Relaxed structures: TaWMo2Ge4Si4

Hydrostatic pressure was applied to TaWMo2Ge4Si4. The atoms and the lattice relaxed at each pressure.

TaWMo2Ge4Si4 (Imm2), at 5 GPa, relaxed in PBE (VASP):
{"group": "Imm2", "cell": {"a": 4.622, "b": 9.245, "c": 8.087}, "sites": [["Ge", "2a", 0, 0, 0.1643], ["Ge", "2b", 0, 0.5, 0.1652], ["Ge", "4d", 0, 0.2512, 0.3351], ["Mo", "4d", 0, 0.2496, 0.996], ["Si", "2a", 0, 0, 0.8367], ["Si", "2b", 0, 0.5, 0.8348], ["Si", "4d", 0, 0.2517, 0.6648], ["Ta", "2a", 0, 0, 0.5032], ["W", "2b", 0, 0.5, 0.5041]]}

TaWMo2Ge4Si4 (Imm2), at 10 GPa, relaxed in PBE (VASP):
{"group": "Imm2", "cell": {"a": 4.584, "b": 9.168, "c": 8.031}, "sites": [["Ge", "2a", 0, 0, 0.1647], ["Ge", "2b", 0, 0.5, 0.1655], ["Ge", "4d", 0, 0.2511, 0.3347], ["Mo", "4d", 0, 0.2496, 0.9961], ["Si", "2a", 0, 0, 0.8361], ["Si", "2b", 0, 0.5, 0.8343], ["Si", "4d", 0, 0.2515, 0.6653], ["Ta", "2a", 0, 0, 0.5031], ["W", "2b", 0, 0.5, 0.504]]}

TaWMo2Ge4Si4 (Imm2), at 20 GPa, relaxed in PBE (VASP):
{"group": "Imm2", "cell": {"a": 4.517, "b": 9.037, "c": 7.935}, "sites": [["Ge", "2a", 0, 0, 0.8339], ["Ge", "2b", 0, 0.5, 0.8347], ["Ge", "4d", 0, 0.2491, 0.6659], ["Mo", "4d", 0, 0.2503, 0.0037], ["Si", "2a", 0, 0, 0.1664], ["Si", "2b", 0, 0.5, 0.1648], ["Si", "4d", 0, 0.2488, 0.3339], ["Ta", "2b", 0, 0.5, 0.497], ["W", "2a", 0, 0, 0.4962]]}
